Relaxed structures: InAl7As7Sb

In InAl7As7Sb, every Sb atom was replaced by P or Bi. Each began in the structure of InAl7As7Sb, and the atoms and the lattice relaxed within its symmetry.

InAl7As7Sb (Cm), relaxed in PBEsol (GPAW):
{"group": "Cm", "cell": {"a": 13.538, "b": 4.095, "c": 14.199, "beta": 100.06}, "sites": [["Al", "2a", 0.0003, 0.5, 0.7501], ["Al", "2a", 0.0049, 0, 0.5081], ["Al", "2a", 0.2468, 0.5, 0.1105], ["Al", "2a", 0.2483, 0, 0.8711], ["Al", "2a", 0.2526, 0.5, 0.6299], ["Al", "2a", 0.2583, 0, 0.3906], ["Al", "2a", 0.4972, 0.5, 0.9914], ["As", "2a", 0.1823, 0, 0.0226], ["As", "2a", 0.1867, 0.5, 0.7813], ["As", "2a", 0.1904, 0, 0.5404], ["As", "2a", 0.4293, 0.5, 0.1408], ["As", "2a", 0.4346, 0, 0.9019], ["As", "2a", 0.4389, 0.5, 0.6598], ["As", "2a", 0.4419, 0, 0.4203], ["In", "2a", 0.4901, 0, 0.2488], ["Sb", "2a", 0.1974, 0.5, 0.2822]]}

InAl7As7P (Cm), relaxed in PBEsol (GPAW):
{"group": "Cm", "cell": {"a": 13.388, "b": 4.033, "c": 13.966, "beta": 100.02}, "sites": [["Al", "2a", 0.0006, 0, 0.5043], ["Al", "2a", 0.2471, 0.5, 0.1269], ["Al", "2a", 0.2484, 0, 0.8753], ["Al", "2a", 0.2493, 0.5, 0.6242], ["Al", "2a", 0.2512, 0, 0.3729], ["Al", "2a", 0.4986, 0.5, 0.9954], ["Al", "2a", 0.499, 0, 0.7499], ["As", "2a", 0.1852, 0, 0.0323], ["As", "2a", 0.1862, 0.5, 0.7809], ["As", "2a", 0.1873, 0, 0.5294], ["As", "2a", 0.4324, 0.5, 0.1469], ["As", "2a", 0.4354, 0, 0.904], ["As", "2a", 0.4364, 0.5, 0.6582], ["As", "2a", 0.4369, 0, 0.4143], ["In", "2a", 0.0065, 0.5, 0.2513], ["P", "2a", 0.1994, 0.5, 0.2837]]}

InAl7As7Bi (Cm), relaxed in PBEsol (GPAW):
{"group": "Cm", "cell": {"a": 13.574, "b": 4.11, "c": 14.267, "beta": 100.03}, "sites": [["Al", "2a", 0.0005, 0.5, 0.7501], ["Al", "2a", 0.0059, 0, 0.509], ["Al", "2a", 0.2466, 0.5, 0.1062], ["Al", "2a", 0.2481, 0, 0.8701], ["Al", "2a", 0.2535, 0.5, 0.6314], ["Al", "2a", 0.2602, 0, 0.3953], ["Al", "2a", 0.4965, 0.5, 0.9904], ["As", "2a", 0.1813, 0, 0.0202], ["As", "2a", 0.1867, 0.5, 0.7814], ["As", "2a", 0.1911, 0, 0.5433], ["As", "2a", 0.4285, 0.5, 0.1395], ["As", "2a", 0.4342, 0, 0.9013], ["As", "2a", 0.4394, 0.5, 0.6602], ["As", "2a", 0.4432, 0, 0.4216], ["Bi", "2a", 0.1978, 0.5, 0.2817], ["In", "2a", 0.4865, 0, 0.2483]]}

InAl7As7Bi (Cm), relaxed in r2SCAN (VASP):
{"group": "Cm", "cell": {"a": 13.57, "b": 4.106, "c": 14.275, "beta": 100.0}, "sites": [["Al", "2a", 0.0005, 0.5, 0.7502], ["Al", "2a", 0.006, 0, 0.5096], ["Al", "2a", 0.2465, 0.5, 0.106], ["Al", "2a", 0.248, 0, 0.87], ["Al", "2a", 0.2534, 0.5, 0.6314], ["Al", "2a", 0.2606, 0, 0.3955], ["Al", "2a", 0.4964, 0.5, 0.9902], ["As", "2a", 0.1812, 0, 0.02], ["As", "2a", 0.1867, 0.5, 0.7813], ["As", "2a", 0.1912, 0, 0.5431], ["As", "2a", 0.4278, 0.5, 0.1385], ["As", "2a", 0.4342, 0, 0.901], ["As", "2a", 0.4395, 0.5, 0.6605], ["As", "2a", 0.4432, 0, 0.4225], ["Bi", "2a", 0.1984, 0.5, 0.2819], ["In", "2a", 0.4866, 0, 0.2483]]}
